Pt3In5Ga (I-4m2)

The starting structure is that of PtIn2 (Fm-3m), with 1/6 of the In replaced by Ga in one ordered arrangement.

Method
Structure relaxed by PBE in a DFT program. Relaxed separately: the machine-learned potential PET-OMat-S.

Computing times, on virtual CPUs of a shared Intel Xeon (Granite Rapids) server
Method | k-points | One run
PBE | 6×6×6 | 1.9 min on 1 CPU
PET-OMat-S | n/a | under 1 s on 1 CPU
One run is the wall time to compute the 9-atom cell from scratch, at fixed geometry with those k-points, plus any analysis of its bands, orbitals and charges, which differs between methods.

The density of states is a broadened average over interpolated bands, and can be 20% or more from the value at the Fermi level itself. PBE: This metal's shear constants change too much with the k-mesh or smearing to give.

Structure
The crystal is tetragonal (I-4m2). Its primitive cell in fractional coordinates:
a, b, c = 4.536, 4.536, 10.124 Å; α, β, γ = 102.95°, 77.05°, 90°
Ga 0.25 0.25 0.5
In 0.4134 0.0866 0.1732
In 0.75 0.75 0.5
In 0.5837 0.9163 0.8326
In 0.0866 0.4134 0.8268
In 0.9163 0.5837 0.1674
Pt 0 0 0
Pt 0.3276 0.6724 0.3447
Pt 0.6724 0.3276 0.6553

Properties
Property | Method and value
Formation energy (eV/atom) | PBE gives −0.469, PET-OMat-S gives −0.485
Volume per atom (Å³) | PBE gives 21.96, PET-OMat-S gives 21.91
Bulk modulus (GPa) | PBE gives 92, PET-OMat-S gives 89
Density of states at E_F (states/eV per atom) | PBE gives 0.42
Highest phonon at Γ (cm⁻¹) | PBE gives 160, PET-OMat-S gives 158

It has no band gap in PBE, and the states at the Fermi level are mainly In p and Pt d.

Stability
At 0 K, PBE finds no imaginary vibration at the zone centre.